Relaxed structures: Ti

A uniaxial stress strained pure Ti along [0001]. Positive strain is tensile. The atoms and the rest of the lattice relaxed, so that the only stress is the imposed one.

Ti (P63/mmc), +0.75% uniaxial strain along [0001], relaxed in PBEsol (Quantum ESPRESSO):
{"group": "P6_3/mmc", "cell": {"a": 2.894, "c": 4.623}, "sites": [["Ti", "2c", "1/3", "2/3", 0.25]]}

Ti (P63/mmc), +0.75% uniaxial strain along [0001], relaxed in PBE (VASP):
{"group": "P6_3/mmc", "cell": {"a": 2.93, "c": 4.685}, "sites": [["Ti", "2c", "1/3", "2/3", 0.25]]}

Ti (P63/mmc), +0.75% uniaxial strain along [0001], relaxed in LDA (CP2K):
{"group": "P6_3/mmc", "cell": {"a": 2.857, "c": 4.591}, "sites": [["Ti", "2c", "1/3", "2/3", 0.25]]}

Ti (P63/mmc), +1.5% uniaxial strain along [0001], relaxed in PBEsol (Quantum ESPRESSO):
{"group": "P6_3/mmc", "cell": {"a": 2.888, "c": 4.658}, "sites": [["Ti", "2c", "1/3", "2/3", 0.25]]}

Ti (P63/mmc), +1.5% uniaxial strain along [0001], relaxed in PBE (VASP):
{"group": "P6_3/mmc", "cell": {"a": 2.924, "c": 4.719}, "sites": [["Ti", "2c", "1/3", "2/3", 0.25]]}

Ti (P63/mmc), +1.5% uniaxial strain along [0001], relaxed in LDA (CP2K):
{"group": "P6_3/mmc", "cell": {"a": 2.849, "c": 4.625}, "sites": [["Ti", "2c", "1/3", "2/3", 0.25]]}

Ti (P63/mmc), +2.25% uniaxial strain along [0001], relaxed in PBEsol (Quantum ESPRESSO):
{"group": "P6_3/mmc", "cell": {"a": 2.881, "c": 4.692}, "sites": [["Ti", "2c", "1/3", "2/3", 0.25]]}

Ti (P63/mmc), +2.25% uniaxial strain along [0001], relaxed in PBE (VASP):
{"group": "P6_3/mmc", "cell": {"a": 2.918, "c": 4.754}, "sites": [["Ti", "2c", "1/3", "2/3", 0.25]]}

Ti (P63/mmc), +2.25% uniaxial strain along [0001], relaxed in r2SCAN (VASP):
{"group": "P6_3/mmc", "cell": {"a": 2.919, "c": 4.739}, "sites": [["Ti", "2c", "1/3", "2/3", 0.25]]}

Ti (P63/mmc), +2.25% uniaxial strain along [0001], relaxed in LDA (CP2K):
{"group": "P6_3/mmc", "cell": {"a": 2.842, "c": 4.659}, "sites": [["Ti", "2c", "1/3", "2/3", 0.25]]}

Ti (P63/mmc), +2.25% uniaxial strain along [0001], other dimensions held, relaxed in PBEsol (Quantum ESPRESSO):
{"group": "P6_3/mmc", "cell": {"a": 2.901, "c": 4.692}, "sites": [["Ti", "2c", "1/3", "2/3", 0.25]]}

Ti (P63/mmc), +2.25% uniaxial strain along [0001], other dimensions held, relaxed in PBE (VASP):
{"group": "P6_3/mmc", "cell": {"a": 2.936, "c": 4.754}, "sites": [["Ti", "2c", "1/3", "2/3", 0.25]]}

Ti (P63/mmc), +2.25% uniaxial strain along [0001], other dimensions held, relaxed in LDA (CP2K):
{"group": "P6_3/mmc", "cell": {"a": 2.864, "c": 4.659}, "sites": [["Ti", "2c", "1/3", "2/3", 0.25]]}
